Relaxed structures: PdPtSbBi

One point defect at a time was put into PdPtSbBi: Sb vacancy; Pt-on-Bi antisite. The perfect cell has 36 atoms. Its lattice was held, and the atoms relaxed.

A neutral Sb vacancy in PdPtSbBi (P3m1), 36-atom cell, relaxed in PBE (VASP):
{"group": "R3m", "cell": {"a": 12.82, "c": 16.991}, "sites": [["Bi", "9b", 0.1062, 0.2125, 0.5387], ["Bi", "9b", 0.1081, 0.2161, 0.8493], ["Bi", "9b", 0.1095, 0.219, 0.1918], ["Pd", "9b", 0.2161, 0.4321, 0.2828], ["Pd", "9b", 0.2168, 0.4336, 0.9438], ["Pd", "9b", 0.2175, 0.1088, 0.9433], ["Pt", "9b", 0.21, 0.42, 0.4446], ["Pt", "9b", 0.2162, 0.1081, 0.4432], ["Pt", "9b", 0.2222, 0.4443, 0.7717], ["Sb", "3a", 0, 0, 0.0299], ["Sb", "3a", 0, 0, 0.3603], ["Sb", "18c", 0.0035, 0.3343, 0.0306]]}

A neutral Pt-on-Bi antisite in PdPtSbBi (P3m1), 36-atom cell, relaxed in PBE (VASP):
{"group": "R3m", "cell": {"a": 12.82, "c": 16.991}, "sites": [["Bi", "3a", 0, 0, 0.302], ["Bi", "3a", 0, 0, 0.9702], ["Bi", "18c", 0.0025, 0.3356, 0.3058], ["Pd", "9b", 0.1026, 0.2053, 0.7218], ["Pd", "9b", 0.11, 0.555, 0.7234], ["Pd", "9b", 0.1106, 0.2212, 0.3907], ["Pt", "3a", 0, 0, 0.628], ["Pt", "9b", 0.1084, 0.5542, 0.5522], ["Pt", "9b", 0.1085, 0.217, 0.5536], ["Pt", "9b", 0.1108, 0.2217, 0.2189], ["Sb", "9b", 0.2204, 0.4408, 0.8058], ["Sb", "9b", 0.2207, 0.1104, 0.4783], ["Sb", "9b", 0.2212, 0.4424, 0.477]]}
